Relaxed structures from a DFT study of P on O's site in Nb2O5 (C2/c)

They can include metastable forms and reference structures, such as a clean host or a free molecule. Learned potentials proposed many of the starting structures, and made any amorphous part.

A periodic cell (Nb48O119P, charge +7), relaxed in r2SCAN:
168
Lattice="-12.7944 0 -0.0595 -3.5454 7.3394 -10.813 -3.5454 -7.3394 -10.813" pbc="T T T"
O -17.502 -0.323 -20.964
O -7.503 0.253 -20.208
O -9.739 -0.429 -19.712
P -8.157 -1.192 -19.646
O -12.477 0.254 -19.131
O -15.925 -0.227 -18.742
O -11.622 -2.124 -18.289
O -8.124 -0.611 -17.946
Nb -12.618 1.287 -17.594
Nb -16.151 1.409 -17.603
O -14.414 2.056 -17.575
Nb -10.046 -1.232 -17.508
Nb -6.439 -1.625 -17.216
O -17.373 -2.101 -17.036
O -17.351 2.792 -16.984
O -10.882 0.375 -16.897
O -13.455 -0.277 -16.52
O -7.251 -3.002 -16.424
O -7.112 2.181 -16.408
O -16.427 0.29 -16.16
O -9.832 -2.188 -16.018
O -9.931 2.772 -16.017
O -6.196 -0.415 -15.717
O -12.404 -2.781 -15.581
O -12.418 2.067 -15.573
Nb -16.975 -1.267 -14.975
Nb -13.428 -1.205 -14.954
O -15.277 2.894 -14.952
Nb -10.705 -3.74 -14.86
O -15.231 -1.972 -14.946
O -8.861 0.447 -14.916
Nb -7.119 1.256 -14.855
Nb -17.049 3.646 -14.889
Nb -13.477 3.612 -14.926
O -8.891 -4.51 -14.832
Nb -10.617 1.249 -14.828
Nb -7.136 -3.921 -14.612
O -5.267 -2.787 -14.229
O -11.66 -0.332 -14.241
O -5.284 2.078 -14.234
O -11.7 4.526 -14.221
O -14.185 -4.58 -13.788
O -7.788 -2.181 -13.76
O -14.201 0.299 -13.813
O -14.226 5.161 -13.774
O -7.832 2.737 -13.714
O -17.057 -5.129 -13.418
O -10.649 -2.721 -13.351
O -17.023 -0.276 -13.441
O -10.613 2.186 -13.277
O -17.062 4.594 -13.314
O -13.144 -2.047 -12.904
O -6.757 0.353 -12.869
O -13.17 2.807 -12.863
O -6.787 -4.56 -12.777
O -6.768 5.257 -12.791
Nb -14.104 -3.575 -12.272
Nb -14.206 1.245 -12.255
Nb -11.369 -6.107 -12.17
Nb -4.861 -3.533 -12.227
O -15.927 -2.832 -12.235
Nb -11.324 -1.159 -12.209
Nb -7.771 -1.195 -12.217
O -9.552 -0.444 -12.193
Nb -4.941 1.219 -12.218
O -15.982 1.991 -12.245
Nb -11.417 3.716 -12.159
Nb -7.859 3.753 -12.176
Nb -14.207 6.125 -12.244
Nb -4.97 6.213 -12.221
Nb -7.851 -6.187 -12.142
O -9.598 -5.369 -12.149
O -9.614 4.471 -12.145
O -12.386 0.378 -11.551
O -12.435 -4.551 -11.546
O -5.979 -2.098 -11.538
O -5.912 2.891 -11.516
O -12.436 5.291 -11.491
O -14.995 -5.181 -11.17
O -14.905 -0.28 -11.081
O -14.937 4.62 -11.06
O -8.519 -2.724 -11.043
O -8.439 2.186 -10.99
O -8.505 7.012 -10.983
O -11.382 -2.165 -10.669
O -4.977 0.296 -10.652
O -11.395 -7.044 -10.588
O -4.795 -4.592 -10.65
O -11.395 2.753 -10.622
O -4.785 5.448 -10.336
O -13.914 -2.837 -10.181
O -13.918 2.089 -10.192
O -7.512 -5.253 -10.102
O -7.483 -0.36 -10.15
O -7.445 4.539 -10.144
Nb -14.915 -6.054 -9.64
Nb -12.098 1.115 -9.557
Nb -5.723 3.433 -9.612
Nb -5.756 -5.845 -9.547
O -10.323 -4.435 -9.484
Nb -12.103 -3.669 -9.524
Nb -8.586 -3.601 -9.456
O -3.91 -1.995 -9.482
Nb -14.933 -1.263 -9.542
Nb -5.694 -1.257 -9.456
O -10.314 0.432 -9.533
Nb -8.538 1.139 -9.49
O -3.911 2.919 -9.456
Nb -14.883 3.599 -9.549
Nb -8.583 5.984 -9.459
Nb -12.181 6.128 -9.49
O -10.357 5.386 -9.435
O -13.106 -0.385 -8.865
O -13.189 -5.298 -8.811
O -6.708 -2.801 -8.825
O -6.687 2.084 -8.768
O -13.199 4.57 -8.841
O -3.106 5.464 -8.445
O -9.25 -2.126 -8.328
O -2.818 0.281 -8.301
O -9.216 2.722 -8.338
O -2.875 -4.817 -8.219
O -5.456 4.811 -8.164
O -12.089 -2.761 -7.954
O -12.12 2.133 -7.99
O -5.672 -5.123 -7.898
O -5.689 -0.292 -7.911
O -14.601 -2.124 -7.5
O -14.682 2.902 -7.483
O -8.168 -4.491 -7.432
O -8.213 0.379 -7.441
Nb -12.723 3.613 -6.872
Nb -2.823 -3.636 -6.76
O -4.577 -2.883 -6.776
Nb -12.823 -1.191 -6.794
Nb -9.246 -1.147 -6.751
O -11.031 -0.463 -6.796
Nb -2.837 1.274 -6.773
O -4.625 1.965 -6.766
O -10.987 4.432 -6.819
Nb -6.382 -3.561 -6.73
Nb -6.391 1.211 -6.712
Nb -9.23 3.603 -6.749
O -13.824 0.37 -6.152
O -7.419 -2.048 -6.101
O -7.396 2.808 -6.103
O -9.929 -2.729 -5.633
O -3.538 -0.285 -5.591
O -9.938 2.144 -5.633
O -12.813 -2.161 -5.252
O -12.791 2.728 -5.286
O -6.386 0.273 -5.162
O -2.512 -2.829 -4.737
O -8.919 -0.361 -4.732
O -2.531 2.061 -4.699
Nb -3.545 -1.284 -4.079
O -11.728 0.444 -4.096
Nb -9.957 1.149 -4.055
Nb -13.505 1.192 -4.121
O -5.324 -2.005 -4.045
Nb -7.114 -1.283 -4.035
O -8.136 2.076 -3.391
O -1.725 -0.366 -3.342
O -4.27 0.276 -2.911
O -7.129 -0.302 -2.485
O -9.651 0.359 -2.054
O -12.463 -0.438 -1.407
O -2.432 0.378 -0.727

A periodic cell (Nb20O49P, charge +7), relaxed in r2SCAN:
70
Lattice="6.3972 -7.3394 0.0298 -7.8231 -2.4465 5.3619 -4.9713 -7.3394 -5.4214" pbc="T T T"
Nb -0.688 -13.106 -4.239
Nb -3.604 -11.102 -4.078
O -5.544 -7.178 -4.007
Nb -3.435 -6.103 -4.017
P -5.833 -8.694 -3.815
O -1.921 -10.16 -3.363
O -4.629 -9.288 -3.079
O -7.179 -9.001 -3.102
O 1.909 -12.119 -2.905
O -0.922 -12.661 -2.492
O -0.683 -7.722 -2.501
O -3.363 -11.826 -2.018
O 3.125 -9.501 -2.019
O -3.255 -7.042 -2.008
O -6.04 -12.753 -1.467
Nb -4.265 -13.455 -1.355
Nb 1.966 -10.991 -1.436
O 0.225 -10.292 -1.446
Nb -1.336 -6.274 -1.449
Nb 2.107 -6.14 -1.361
Nb -1.573 -11.024 -1.319
O 0.346 -5.375 -1.327
Nb -7.901 -8.502 -1.165
O -6.045 -7.791 -1.219
Nb -4.276 -8.398 -1.073
O -2.429 -4.575 -0.784
O -8.852 -11.877 -0.723
O -2.517 -9.447 -0.669
O -2.471 -14.328 -0.573
O 3.942 -7.022 -0.536
O -5.037 -10.134 -0.292
O -5.004 -15.028 -0.223
O -4.967 -5.132 -0.153
O 1.427 -2.735 -0.157
O 1.429 -7.649 -0.136
O -1.431 -7.025 0.245
O -7.692 -14.185 0.254
O -1.461 -11.936 0.272
O -7.792 -9.588 0.251
O -1.168 -2.048 0.267
O -10.38 -10.18 0.637
O -3.904 -2.793 0.569
O -3.99 -12.636 0.656
O -3.979 -7.68 0.734
O 2.42 -5.275 0.683
Nb -2.29 -3.911 0.945
O -6.819 -11.885 1.309
Nb -8.597 -11.191 1.29
Nb -5.088 -11.095 1.258
O -0.386 -9.405 1.323
Nb -2.121 -8.515 1.34
O -6.841 -6.923 1.339
Nb 1.329 -8.704 1.351
Nb -8.578 -6.06 1.375
Nb -5.146 -6.096 1.401
O -0.497 -4.302 1.446
O -3.183 -10.15 1.981
O -9.617 -7.736 1.981
O -3.171 -5.202 2.035
O -5.677 -9.58 2.478
O 1.111 -7.131 2.543
O -5.723 -4.611 2.533
O -2.12 -7.661 2.936
O -8.573 -5.229 3.001
O -4.642 -7.019 3.379
O -4.52 -2.148 3.36
Nb -2.947 -10.858 3.766
Nb -2.883 -6 3.907
O -1.139 -10.246 4.019
Nb -5.739 -3.588 4.081

A periodic cell (Nb48O119P, charge +7), relaxed in r2SCAN:
168
Lattice="-12.7944 0 -0.0595 -3.5454 7.3394 -10.813 -3.5454 -7.3394 -10.813" pbc="T T T"
O -17.526 -0.352 -20.969
O -7.664 0.196 -20.213
O -12.387 0.224 -19.12
O -15.654 -0.272 -18.771
O -11.565 -2.13 -18.313
O -18.147 0.35 -18.243
O -14.536 1.941 -17.709
Nb -16.358 1.286 -17.588
Nb -12.76 1.302 -17.595
Nb -10.003 -1.157 -17.415
O -8.141 -0.44 -17.443
Nb -6.369 -1.036 -17.255
O -17.379 2.807 -16.985
O -17.354 -2.053 -16.949
O -10.938 0.363 -16.85
O -7.087 -2.768 -16.482
O -13.462 -0.313 -16.522
O -7.101 2.183 -16.398
O -9.831 -2.232 -16.012
O -16.306 0.292 -16.047
O -9.966 2.743 -16.045
O -12.396 -2.784 -15.581
O -12.484 2.066 -15.624
O -6.068 -0.333 -15.484
Nb -16.908 -1.303 -14.989
O -15.306 2.905 -14.96
Nb -13.515 3.638 -14.957
O -8.889 -4.489 -14.874
Nb -7.154 -3.731 -14.905
O -15.199 -2.045 -14.924
Nb -13.405 -1.225 -14.945
Nb -17.071 3.653 -14.911
Nb -10.693 -3.77 -14.843
O -8.885 0.474 -14.842
Nb -10.637 1.257 -14.848
Nb -7.142 1.309 -14.807
O -5.26 -2.805 -14.258
O -11.74 4.523 -14.259
O -11.685 -0.334 -14.233
O -5.289 2.095 -14.196
O -14.212 -4.621 -13.758
O -7.776 -2.164 -13.756
O -14.229 0.282 -13.821
O -14.264 5.165 -13.782
O -7.856 2.796 -13.726
O -17.051 -5.173 -13.374
O -17.001 -0.354 -13.384
O -10.663 -2.726 -13.348
O -10.645 2.209 -13.304
O -17.062 4.618 -13.341
O -13.173 -2.083 -12.88
O -13.199 2.804 -12.886
O -6.775 -4.561 -12.834
O -6.786 0.391 -12.83
O -6.779 5.268 -12.817
Nb -4.969 -3.47 -12.364
O -15.989 -2.875 -12.275
Nb -4.904 1.122 -12.257
Nb -14.219 1.231 -12.268
Nb -11.414 -6.098 -12.195
Nb -7.857 -6.083 -12.199
O -9.624 -5.373 -12.216
Nb -14.169 -3.615 -12.239
Nb -11.369 -1.15 -12.227
Nb -7.822 -1.167 -12.221
O -9.596 -0.422 -12.206
O -15.99 2.001 -12.225
Nb -11.476 3.713 -12.186
Nb -7.934 3.807 -12.185
O -9.663 4.514 -12.198
Nb -14.234 6.127 -12.246
O -12.429 -4.541 -11.551
O -5.997 -2.052 -11.551
O -12.409 0.38 -11.557
O -12.459 5.284 -11.555
O -5.919 2.856 -11.531
O -8.534 -2.697 -11.059
O -14.927 -0.292 -11.098
O -14.97 -5.175 -11.044
O -8.457 2.242 -10.996
O -14.915 4.601 -11.027
O -8.512 7.065 -10.956
O -11.359 -2.124 -10.654
O -11.407 -7.052 -10.628
O -4.797 -4.374 -10.596
O -4.983 0.316 -10.627
O -11.437 2.755 -10.643
O -4.659 5.331 -10.569
O -7.507 -5.211 -10.175
O -13.91 -2.812 -10.182
O -7.504 -0.335 -10.151
O -13.952 2.058 -10.188
O -7.447 4.602 -10.195
Nb -5.802 3.463 -9.768
Nb -5.69 -5.692 -9.728
Nb -14.8 -6.023 -9.466
O -10.315 -4.438 -9.52
Nb -12.064 -3.604 -9.544
Nb -8.598 -3.588 -9.473
O -3.919 -1.953 -9.464
Nb -14.932 -1.248 -9.542
Nb -5.704 -1.244 -9.465
O -10.314 0.466 -9.526
Nb -12.105 1.156 -9.518
Nb -8.55 1.167 -9.495
Nb -14.886 3.557 -9.523
O -10.411 5.318 -9.525
Nb -8.695 6.004 -9.478
Nb -12.22 6.154 -9.519
O -4.005 3.079 -9.321
P -4.346 6.016 -9.23
O -13.137 -5.246 -8.87
O -13.122 -0.362 -8.861
O -6.705 -2.824 -8.846
O -6.692 2.159 -8.78
O -13.252 4.586 -8.818
O -3.141 5.448 -8.48
O -5.67 5.626 -8.501
O -9.257 -2.104 -8.364
O -2.993 -4.701 -8.29
O -2.837 0.322 -8.329
O -9.221 2.752 -8.343
O -12.096 -2.729 -7.958
O -12.133 2.192 -7.997
O -5.803 -5.303 -7.947
O -5.711 -0.27 -7.927
O -8.247 -4.499 -7.459
O -14.623 -2.103 -7.492
O -8.224 0.403 -7.469
O -14.661 2.891 -7.482
Nb -12.766 3.744 -6.876
Nb -6.443 -3.632 -6.79
Nb -2.867 -3.616 -6.773
O -4.641 -2.927 -6.802
Nb -12.836 -1.174 -6.795
Nb -9.252 -1.129 -6.781
O -11.036 -0.449 -6.818
Nb -2.844 1.283 -6.784
Nb -9.2 3.662 -6.771
O -10.987 4.446 -6.834
Nb -6.388 1.236 -6.727
O -4.632 2.006 -6.748
O -7.444 -2.094 -6.155
O -13.84 0.392 -6.172
O -7.412 2.808 -6.105
O -9.973 -2.723 -5.672
O -3.582 -0.276 -5.633
O -9.944 2.18 -5.637
O -12.834 -2.144 -5.253
O -12.769 2.794 -5.285
O -6.402 0.268 -5.197
O -8.939 -0.364 -4.775
O -2.546 -2.804 -4.733
O -2.529 2.096 -4.72
Nb -13.485 1.328 -4.182
O -5.375 -2.027 -4.099
Nb -7.166 -1.276 -4.066
Nb -3.633 -1.282 -4.126
O -11.758 0.452 -4.143
Nb -9.987 1.167 -4.095
O -1.739 -0.32 -3.426
O -8.163 2.055 -3.41
O -4.255 0.236 -2.893
O -7.151 -0.31 -2.523
O -9.672 0.345 -2.067
Nb -1.458 -1.026 -1.653
O -12.489 -0.424 -1.425
O -2.438 0.348 -0.583

A periodic cell (Nb20O49P, charge +7), relaxed in HSE06:
70
Lattice="6.3972 -7.3394 0.0298 -7.8231 -2.4465 5.3619 -4.9713 -7.3394 -5.4214" pbc="T T T"
O 0.943 -13.659 -4.616
Nb -1.032 -13.607 -4.09
Nb -3.627 -10.936 -4.03
Nb -3.217 -6.098 -3.675
O -1.819 -15.064 -3.343
O -1.744 -10.096 -3.34
O -4.281 -9.481 -2.868
O 2.133 -11.942 -2.83
O -0.659 -12.547 -2.633
O -7.181 -10.048 -2.565
O -0.799 -7.538 -2.428
O -3.241 -11.901 -2.113
O 3.119 -9.451 -1.994
O -3.337 -6.978 -2.016
Nb -1.305 -11.083 -1.578
O -6.149 -7.845 -1.46
Nb -4.192 -13.363 -1.405
Nb 2.193 -6.077 -1.384
O -6.072 -12.772 -1.298
O 0.358 -10.304 -1.335
Nb -7.966 -8.573 -1.316
Nb -4.466 -8.553 -1.334
Nb 2.098 -11.116 -1.232
O 0.419 -5.377 -1.215
Nb -1.311 -6.038 -1.143
O -2.54 -14.326 -0.658
O -8.848 -11.906 -0.684
O -2.42 -9.483 -0.712
O 3.885 -6.996 -0.656
O -2.433 -4.528 -0.681
O -5.001 -15.16 -0.29
O -5 -10.063 -0.201
O 1.431 -7.569 -0.081
O -4.966 -5.191 -0.127
O 1.389 -2.619 -0.119
O -1.467 -11.935 0.068
O -1.42 -2.04 0.142
O -7.883 -9.5 0.185
O -1.472 -7.025 0.329
O -3.984 -7.711 0.636
O -4.004 -12.582 0.691
O -10.352 -10.086 0.728
O 2.595 -5.129 0.661
O -3.969 -2.762 0.664
Nb -2.235 -8.814 0.969
Nb -8.522 -5.934 1.209
O -6.828 -11.692 1.332
Nb -5.087 -11.071 1.299
Nb 1.323 -8.602 1.346
O -6.796 -6.81 1.296
O -0.377 -4.298 1.327
Nb -2.125 -3.473 1.264
Nb -8.598 -10.952 1.437
O -0.475 -9.24 1.414
Nb -5.044 -6.252 1.357
O -3.209 -10.072 2.016
O -9.509 -7.621 2.02
O -3.053 -5.242 1.988
O -5.7 -9.523 2.521
O 0.699 -7.07 2.586
O -5.61 -4.642 2.578
O -8.47 -5.019 2.776
O -4.57 -6.989 3.296
O -4.694 -2.124 3.415
Nb -2.862 -5.797 3.718
O -2.158 -7.743 3.757
Nb -3.108 -11.093 3.893
O -1.087 -9.967 4.129
Nb -5.604 -3.703 4.069
P -1.319 -8.557 4.727

A periodic cell (Nb20O49P, charge +6, net moment 1 μB), relaxed in HSE06:
70
Lattice="6.3972 -7.3394 0.0298 -7.8231 -2.4465 5.3619 -4.9713 -7.3394 -5.4214" pbc="T T T"
Nb -1.013 -13.327 -4.11
Nb -3.623 -10.966 -4.042
O -1.686 -15.025 -3.438
O -1.835 -10.072 -3.377
P -5.955 -8.795 -3.412
O -4.488 -9.31 -3.098
O 2.098 -12.098 -2.816
O -6.956 -9.881 -2.83
O -0.736 -7.598 -2.581
O -0.78 -12.505 -2.546
O -3.292 -11.821 -2.072
O 3.191 -9.502 -1.969
O -3.234 -7.013 -2.037
O -6.008 -7.983 -1.853
Nb -1.448 -10.958 -1.452
Nb -4.259 -13.395 -1.396
O -6.058 -12.809 -1.363
Nb 2.101 -10.984 -1.381
O 0.336 -10.319 -1.423
Nb -1.304 -6.179 -1.354
Nb 2.167 -6.119 -1.43
Nb -7.986 -8.515 -1.342
O 0.398 -5.43 -1.335
Nb -4.099 -8.381 -1.083
O -2.501 -9.401 -0.753
O -2.418 -14.297 -0.679
O -8.826 -11.957 -0.67
O 3.945 -7.018 -0.685
O -2.366 -4.542 -0.707
O -4.902 -14.942 -0.152
O -4.978 -10.05 -0.21
O 1.48 -7.611 -0.148
O -4.882 -5.105 -0.083
O 1.454 -2.715 -0.146
O -7.732 -14.582 0.145
O -1.447 -11.837 0.134
O -7.815 -9.508 0.104
O -1.44 -7.093 0.162
O -1.253 -1.881 0.441
O -10.332 -10.102 0.613
O -4.012 -7.65 0.635
O -3.868 -2.789 0.619
O -3.929 -12.548 0.657
O 2.384 -5.218 0.713
Nb -2.271 -3.95 1.127
O -6.76 -6.764 1.25
O -6.765 -11.723 1.302
Nb -8.533 -11.071 1.279
Nb -4.99 -11.034 1.269
Nb 1.49 -8.591 1.322
Nb -8.501 -5.929 1.252
O -0.412 -4.316 1.322
O -0.301 -9.265 1.39
Nb -2.046 -8.612 1.401
Nb -11.016 -8.41 1.359
Nb -5.062 -6.044 1.433
O -9.458 -7.631 1.95
O -3.144 -10.12 2.061
O -3.124 -5.241 2.093
O -5.674 -9.536 2.462
O 0.819 -7.087 2.58
O -5.65 -4.586 2.59
O -2.128 -7.61 2.835
O -8.533 -5.146 2.849
O -4.637 -7.023 3.36
O -4.562 -2.132 3.383
Nb -2.898 -10.917 3.948
O -1.104 -10.311 4.075
Nb -2.849 -6.13 4.114
Nb -5.712 -3.609 4.115

A periodic cell (Nb20O49P, charge +5), relaxed in HSE06:
70
Lattice="6.3972 -7.3394 0.0298 -7.8231 -2.4465 5.3619 -4.9713 -7.3394 -5.4214" pbc="T T T"
Nb -0.945 -13.398 -4.065
Nb -3.58 -10.998 -4.051
Nb -3.211 -5.985 -3.984
P -5.887 -8.667 -3.745
O -1.859 -14.95 -3.371
O -1.841 -10.079 -3.366
O -4.507 -9.24 -3.132
O -6.904 -9.665 -2.938
O 2.09 -12.11 -2.796
O -0.772 -12.508 -2.562
O -0.734 -7.597 -2.587
O -3.278 -11.834 -2.048
O 3.183 -9.513 -2.009
O -3.223 -7.01 -2.002
Nb -4.276 -13.405 -1.386
Nb 2.094 -10.979 -1.369
Nb -1.492 -10.908 -1.408
O 0.335 -10.336 -1.415
Nb -7.918 -8.497 -1.351
O -6.011 -7.876 -1.397
Nb -1.317 -6.162 -1.356
Nb 2.177 -6.137 -1.4
O -6.07 -12.804 -1.339
O 0.402 -5.443 -1.337
Nb -4.233 -8.362 -1.118
O -2.434 -14.322 -0.673
O -8.847 -11.968 -0.665
O -2.465 -9.412 -0.712
O 3.95 -7.061 -0.688
O -2.363 -4.537 -0.679
O -4.934 -10.072 -0.207
O -4.914 -14.945 -0.126
O 1.456 -7.614 -0.145
O -4.873 -5.108 -0.073
O 1.457 -2.73 -0.133
O -7.731 -14.59 0.141
O -1.433 -11.878 0.131
O -7.849 -9.543 0.077
O -1.412 -7.062 0.173
O -1.209 -2.038 0.262
O -10.353 -10.111 0.625
O -3.88 -2.77 0.609
O -3.932 -12.559 0.666
O -3.964 -7.651 0.655
O 2.423 -5.222 0.712
Nb -2.232 -3.892 1.149
Nb -8.477 -5.969 1.233
O -6.779 -11.727 1.294
Nb -8.548 -11.065 1.277
Nb -5.001 -11.065 1.272
Nb -2.066 -8.573 1.349
Nb 1.466 -8.593 1.334
O -6.745 -6.782 1.275
O -0.331 -9.264 1.372
Nb -5.026 -6.078 1.424
O -0.406 -4.314 1.385
O -3.134 -10.127 2.022
O -9.47 -7.644 1.963
O -3.121 -5.188 2.102
O -5.649 -9.552 2.481
O 0.714 -7.101 2.603
O -5.658 -4.621 2.591
O -2.158 -7.599 2.819
O -8.523 -5.168 2.822
O -4.635 -7.033 3.372
O -4.555 -2.171 3.361
Nb -2.874 -10.899 3.831
O -1.088 -10.323 4.058
Nb -2.856 -6.154 4.118
Nb -5.67 -3.613 4.085

A periodic cell (Nb20O49P, charge +3), relaxed in HSE06:
70
Lattice="6.3972 -7.3394 0.0298 -7.8231 -2.4465 5.3619 -4.9713 -7.3394 -5.4214" pbc="T T T"
P -5.229 -8.083 -4.111
Nb -0.939 -13.432 -4.047
Nb -3.553 -11.025 -4.042
Nb -3.441 -6.104 -4.039
O -1.804 -15.004 -3.371
O -1.834 -10.101 -3.328
O -4.57 -9.131 -3.072
O 2.127 -12.06 -2.811
O -0.786 -12.525 -2.551
O -7.158 -10.013 -2.628
O -0.737 -7.621 -2.551
O -3.306 -11.835 -2.051
O 3.177 -9.475 -2.014
O -3.263 -7.026 -2.001
Nb -4.227 -13.432 -1.382
Nb -1.46 -10.938 -1.354
O 0.365 -10.382 -1.35
Nb -7.848 -8.566 -1.367
Nb -1.412 -6.068 -1.368
Nb 2.155 -6.136 -1.411
O 0.359 -5.46 -1.361
O -6.04 -12.857 -1.326
Nb 2.161 -11.003 -1.34
O -6.031 -7.84 -1.309
Nb -4.267 -8.404 -1.117
O -2.486 -14.366 -0.685
O -8.814 -12 -0.698
O -2.466 -9.433 -0.701
O 3.925 -7.033 -0.726
O -2.383 -4.493 -0.692
O -4.973 -15.046 -0.176
O -4.935 -10.1 -0.224
O 1.461 -7.608 -0.14
O -4.877 -5.117 -0.075
O 1.458 -2.652 -0.071
O -7.756 -14.596 0.15
O -1.504 -11.964 0.118
O -7.771 -9.535 0.098
O -1.463 -7.045 0.139
O -1.067 -1.701 0.317
O -10.167 -10.131 0.573
O -3.841 -2.738 0.62
O -3.973 -12.608 0.674
O -3.981 -7.665 0.67
O 2.389 -5.22 0.688
O -6.765 -11.74 1.283
Nb -5.025 -11.096 1.27
Nb -8.581 -11.039 1.322
O -0.325 -9.255 1.323
Nb -2.066 -8.552 1.315
Nb 1.467 -8.585 1.343
O -6.76 -6.774 1.308
Nb -8.558 -6.136 1.268
O -0.38 -4.243 1.344
Nb -5.015 -6.081 1.425
Nb -2.233 -3.767 1.373
O -9.542 -7.742 1.94
O -3.137 -10.115 1.991
O -3.108 -5.243 2.076
O -5.667 -9.554 2.466
O 0.73 -7.075 2.562
O -5.618 -4.635 2.596
O -2.153 -7.617 2.809
O -8.59 -5.216 2.807
O -4.647 -7.046 3.371
O -4.657 -2.123 3.375
Nb -2.892 -10.895 3.79
O -1.08 -10.325 3.898
Nb -2.848 -6.154 4.116
Nb -5.67 -3.589 4.082

A periodic cell (Nb20O49P, charge +2, net moment 1 μB), relaxed in HSE06:
70
Lattice="6.3972 -7.3394 0.0298 -7.8231 -2.4465 5.3619 -4.9713 -7.3394 -5.4214" pbc="T T T"
Nb -3.491 -11.114 -4.074
P -5.312 -8.123 -4.076
Nb -3.521 -6.133 -4.057
Nb -0.728 -13.496 -4.035
O -1.867 -15.023 -3.343
O -1.829 -10.113 -3.341
O -4.59 -9.12 -3.055
O 2.136 -12.027 -2.788
O -7.151 -10.005 -2.635
O -0.751 -7.608 -2.571
O -0.757 -12.557 -2.544
O -3.296 -11.841 -2.058
O 3.187 -9.46 -2.009
O -3.27 -7.017 -2
Nb -4.246 -13.431 -1.38
Nb -1.461 -10.961 -1.362
O 0.348 -10.375 -1.352
Nb -7.856 -8.551 -1.386
Nb -1.415 -6.054 -1.389
Nb 2.173 -6.121 -1.366
O 0.371 -5.462 -1.361
O -6.037 -12.816 -1.332
Nb 2.157 -10.99 -1.33
O -6.031 -7.843 -1.286
Nb -4.259 -8.411 -1.12
O -2.495 -14.362 -0.681
O -8.819 -11.957 -0.72
O -2.467 -9.435 -0.701
O 3.977 -7.031 -0.695
O -2.373 -4.488 -0.688
O -4.992 -15.032 -0.178
O -4.938 -10.09 -0.201
O 1.472 -7.621 -0.151
O -4.889 -5.121 -0.087
O 1.473 -2.69 -0.081
O -7.807 -14.503 0.123
O -1.511 -11.968 0.114
O -7.805 -9.529 0.084
O -1.464 -7.043 0.114
O -1.077 -1.761 0.312
O -10.213 -10.15 0.581
O -3.835 -2.748 0.62
O -3.978 -12.595 0.687
O -3.983 -7.657 0.666
O 2.432 -5.261 0.685
O -6.773 -11.715 1.29
Nb -5.029 -11.087 1.293
Nb -8.603 -11.034 1.304
O -0.323 -9.239 1.346
Nb -2.042 -8.549 1.306
O -6.774 -6.774 1.299
Nb -8.586 -6.161 1.278
O -0.359 -4.259 1.345
Nb 1.513 -8.563 1.357
Nb -5.027 -6.088 1.41
Nb -2.204 -3.761 1.36
O -3.126 -10.109 1.993
O -9.565 -7.711 1.96
O -3.115 -5.228 2.046
O -5.641 -9.549 2.508
O 0.684 -7.062 2.568
O -5.629 -4.642 2.583
O -2.154 -7.598 2.796
O -8.576 -5.209 2.807
O -4.654 -7.037 3.357
O -4.668 -2.137 3.39
Nb -2.874 -10.896 3.779
O -1.077 -10.329 3.92
Nb -2.854 -6.127 4.08
Nb -5.661 -3.615 4.085

A periodic cell (Nb20O49P, charge +1), relaxed in HSE06:
70
Lattice="6.3972 -7.3394 0.0298 -7.8231 -2.4465 5.3619 -4.9713 -7.3394 -5.4214" pbc="T T T"
Nb -3.588 -11.021 -4.051
Nb -3.418 -6.151 -4.064
Nb -0.917 -13.341 -4.029
P -5.522 -7.662 -3.989
O -1.703 -10.162 -3.4
O -1.915 -14.961 -3.33
O 2.131 -12.08 -2.815
O -4.18 -9.703 -2.755
O -7.132 -9.983 -2.64
O -0.74 -7.612 -2.58
O -0.662 -12.528 -2.496
O -3.184 -11.97 -2.047
O 3.194 -9.465 -1.989
O -3.193 -7.003 -1.997
Nb -4.232 -13.44 -1.366
Nb 2.162 -10.986 -1.367
Nb -1.46 -10.938 -1.351
Nb -7.882 -8.533 -1.367
Nb -4.32 -8.458 -1.428
Nb -1.424 -6.057 -1.364
Nb 2.156 -6.084 -1.393
O 0.358 -5.445 -1.395
O -6.039 -12.792 -1.336
O 0.381 -10.359 -1.349
O -6.112 -7.887 -1.158
O 3.909 -7.01 -0.761
O -2.487 -14.354 -0.654
O -8.829 -11.938 -0.743
O -2.431 -9.425 -0.711
O -2.38 -4.469 -0.7
O -4.959 -14.987 -0.155
O -4.916 -10.044 -0.173
O 1.438 -7.606 -0.157
O -4.872 -5.124 -0.122
O 1.465 -2.678 -0.108
O -7.858 -14.452 0.118
O -1.476 -11.931 0.141
O -7.888 -9.565 0.083
O -1.441 -7.02 0.137
O -1.045 -1.557 0.419
O -10.31 -10.132 0.623
O -3.959 -7.67 0.612
O 2.352 -5.258 0.647
O -3.842 -2.724 0.607
O -3.943 -12.566 0.691
O -6.739 -11.704 1.306
Nb -8.546 -11.07 1.317
Nb -4.976 -11.025 1.296
O -0.361 -9.211 1.317
Nb -2.121 -8.554 1.279
Nb 1.459 -8.546 1.344
O -6.768 -6.75 1.305
Nb -4.977 -6.178 1.319
Nb -8.567 -6.099 1.308
O -0.412 -4.278 1.261
Nb -2.239 -3.726 1.358
O -3.129 -10.104 2.025
O -9.524 -7.672 1.969
O -3.134 -5.205 2.038
O -5.666 -9.526 2.487
O -5.63 -4.649 2.529
O 0.645 -7.081 2.583
O -2.185 -7.578 2.777
O -8.575 -5.181 2.858
O -4.664 -7.012 3.326
O -4.678 -2.146 3.356
Nb -2.851 -10.875 3.89
O -1.057 -10.307 3.897
Nb -2.841 -6.105 4.047
Nb -5.651 -3.659 4.002
